Relaxed structures: HfVS4

In HfVS4, one Hf atom in 6 was replaced by Sb, Lu or Bi. All runs used one cell of 36 atoms, in which the atoms and the lattice relaxed.

HfVS4 (P-3m1), spin-polarized, relaxed in r2SCAN+D3(BJ):
{"group": "P-3m1", "cell": {"a": 3.474, "c": 22.771}, "sites": [["Hf", "2c", 0, 0, 0.1309], ["S", "2d", "1/3", "2/3", 0.0649], ["S", "2d", "1/3", "2/3", 0.3231], ["S", "2d", "1/3", "2/3", 0.5601], ["S", "2d", "1/3", "2/3", 0.8031], ["V", "2c", 0, 0, 0.3813]]}

Sb substituting for Hf in HfVS4 (P-3m1), 1 in 6, spin-polarized, relaxed in r2SCAN+D3(BJ):
{"group": "P31m", "cell": {"a": 6.046, "c": 22.851}, "sites": [["Hf", "1a", 0, 0, 0.8687], ["Hf", "2b", "1/3", "2/3", 0.1307], ["Hf", "2b", "1/3", "2/3", 0.8685], ["S", "3c", 0, 0.3322, 0.4397], ["S", "3c", 0, 0.333, 0.6767], ["S", "3c", 0, 0.3337, 0.9341], ["S", "3c", 0, 0.3405, 0.1972], ["S", "3c", 0, 0.6614, 0.0646], ["S", "3c", 0, 0.6663, 0.5608], ["S", "3c", 0, 0.6665, 0.3239], ["S", "3c", 0, 0.6669, 0.8032], ["Sb", "1a", 0, 0, 0.1313], ["V", "1a", 0, 0, 0.3887], ["V", "1a", 0, 0, 0.6199], ["V", "2b", "1/3", "2/3", 0.3779], ["V", "2b", "1/3", "2/3", 0.6184]]}

Sb substituting for Hf in HfVS4 (P-3m1), 1 in 6, spin-polarized, relaxed in rVV10:
{"group": "P31m", "cell": {"a": 6.129, "c": 22.861}, "sites": [["Hf", "1a", 0, 0, 0.131], ["Hf", "2b", "1/3", "2/3", 0.1312], ["Hf", "2b", "1/3", "2/3", 0.8699], ["S", "3c", 0, 0.3311, 0.5602], ["S", "3c", 0, 0.3331, 0.3224], ["S", "3c", 0, 0.3337, 0.065], ["S", "3c", 0, 0.3469, 0.8017], ["S", "3c", 0, 0.6562, 0.9371], ["S", "3c", 0, 0.6655, 0.677], ["S", "3c", 0, 0.6662, 0.4393], ["S", "3c", 0, 0.6669, 0.1973], ["Sb", "1a", 0, 0, 0.8685], ["V", "1a", 0, 0, 0.3811], ["V", "1a", 0, 0, 0.6099], ["V", "2b", "1/3", "2/3", 0.3803], ["V", "2b", "1/3", "2/3", 0.6236]]}

Lu substituting for Hf in HfVS4 (P-3m1), 1 in 6, spin-polarized, relaxed in r2SCAN+D3(BJ):
{"group": "P31m", "cell": {"a": 6.037, "c": 22.56}, "sites": [["Hf", "1a", 0, 0, 0.8693], ["Hf", "2b", "1/3", "2/3", 0.1318], ["Hf", "2b", "1/3", "2/3", 0.8693], ["Lu", "1a", 0, 0, 0.1323], ["S", "3c", 0, 0.3332, 0.4393], ["S", "3c", 0, 0.3333, 0.6766], ["S", "3c", 0, 0.3333, 0.9354], ["S", "3c", 0, 0.3454, 0.2001], ["S", "3c", 0, 0.6559, 0.0643], ["S", "3c", 0, 0.6666, 0.3223], ["S", "3c", 0, 0.6667, 0.5593], ["S", "3c", 0, 0.6667, 0.8026], ["V", "1a", 0, 0, 0.3809], ["V", "1a", 0, 0, 0.6183], ["V", "2b", "1/3", "2/3", 0.3803], ["V", "2b", "1/3", "2/3", 0.6183]]}

Lu substituting for Hf in HfVS4 (P-3m1), 1 in 6, spin-polarized, relaxed in rVV10:
{"group": "P31m", "cell": {"a": 6.109, "c": 22.659}, "sites": [["Hf", "1a", 0, 0, 0.1303], ["Hf", "2b", "1/3", "2/3", 0.1303], ["Hf", "2b", "1/3", "2/3", 0.8688], ["Lu", "1a", 0, 0, 0.8685], ["S", "3c", 0, 0.3333, 0.4405], ["S", "3c", 0, 0.3333, 0.1976], ["S", "3c", 0, 0.3334, 0.6785], ["S", "3c", 0, 0.3446, 0.9369], ["S", "3c", 0, 0.6549, 0.7999], ["S", "3c", 0, 0.6667, 0.3224], ["S", "3c", 0, 0.6667, 0.0637], ["S", "3c", 0, 0.6667, 0.5605], ["V", "1a", 0, 0, 0.3811], ["V", "1a", 0, 0, 0.6198], ["V", "2b", "1/3", "2/3", 0.3811], ["V", "2b", "1/3", "2/3", 0.6199]]}

Bi substituting for Hf in HfVS4 (P-3m1), 1 in 6, spin-polarized, relaxed in r2SCAN+D3(BJ):
{"group": "P31m", "cell": {"a": 6.073, "c": 22.745}, "sites": [["Bi", "1a", 0, 0, 0.8658], ["Hf", "1a", 0, 0, 0.1323], ["Hf", "2b", "1/3", "2/3", 0.1322], ["Hf", "2b", "1/3", "2/3", 0.8696], ["S", "3c", 0, 0.3333, 0.1979], ["S", "3c", 0, 0.3337, 0.4396], ["S", "3c", 0, 0.3339, 0.6752], ["S", "3c", 0, 0.3535, 0.9372], ["S", "3c", 0, 0.637, 0.7995], ["S", "3c", 0, 0.6667, 0.0669], ["S", "3c", 0, 0.6671, 0.324], ["S", "3c", 0, 0.6681, 0.5598], ["V", "1a", 0, 0, 0.3804], ["V", "1a", 0, 0, 0.6108], ["V", "2b", "1/3", "2/3", 0.382], ["V", "2b", "1/3", "2/3", 0.6215]]}

Bi substituting for Hf in HfVS4 (P-3m1), 1 in 6, spin-polarized, relaxed in rVV10:
{"group": "P31m", "cell": {"a": 6.153, "c": 22.778}, "sites": [["Bi", "1a", 0, 0, 0.1342], ["Hf", "1a", 0, 0, 0.8681], ["Hf", "2b", "1/3", "2/3", 0.1296], ["Hf", "2b", "1/3", "2/3", 0.8683], ["S", "3c", 0, 0.3334, 0.8019], ["S", "3c", 0, 0.334, 0.5605], ["S", "3c", 0, 0.3346, 0.3236], ["S", "3c", 0, 0.3575, 0.0611], ["S", "3c", 0, 0.6318, 0.2011], ["S", "3c", 0, 0.6668, 0.9342], ["S", "3c", 0, 0.6673, 0.6772], ["S", "3c", 0, 0.6688, 0.4402], ["V", "1a", 0, 0, 0.3901], ["V", "1a", 0, 0, 0.6206], ["V", "2b", "1/3", "2/3", 0.3771], ["V", "2b", "1/3", "2/3", 0.6186]]}
